Relaxed structures: Cs5RbI6

In Cs5RbI6, every I atom was replaced by Cl or Br. Each began in the structure of Cs5RbI6, and the atoms and the lattice relaxed within its symmetry.

Cs5RbBr6 (P2/m), held on the lattice of Cs5RbI6, relaxed in PBE (GPAW):
{"group": "P2/m", "cell": {"a": 10.377, "b": 4.639, "c": 13.128, "beta": 108.43}, "sites": [["Br", "2n", 0.002, 0.5, 0.2419], ["Br", "2n", 0.3264, 0.5, 0.0801], ["Br", "2n", 0.3282, 0.5, 0.5844], ["Cs", "1c", 0, 0, 0.5], ["Cs", "2m", 0.3259, 0, 0.8361], ["Cs", "2m", 0.333, 0, 0.3279], ["Rb", "1a", 0, 0, 0]]}
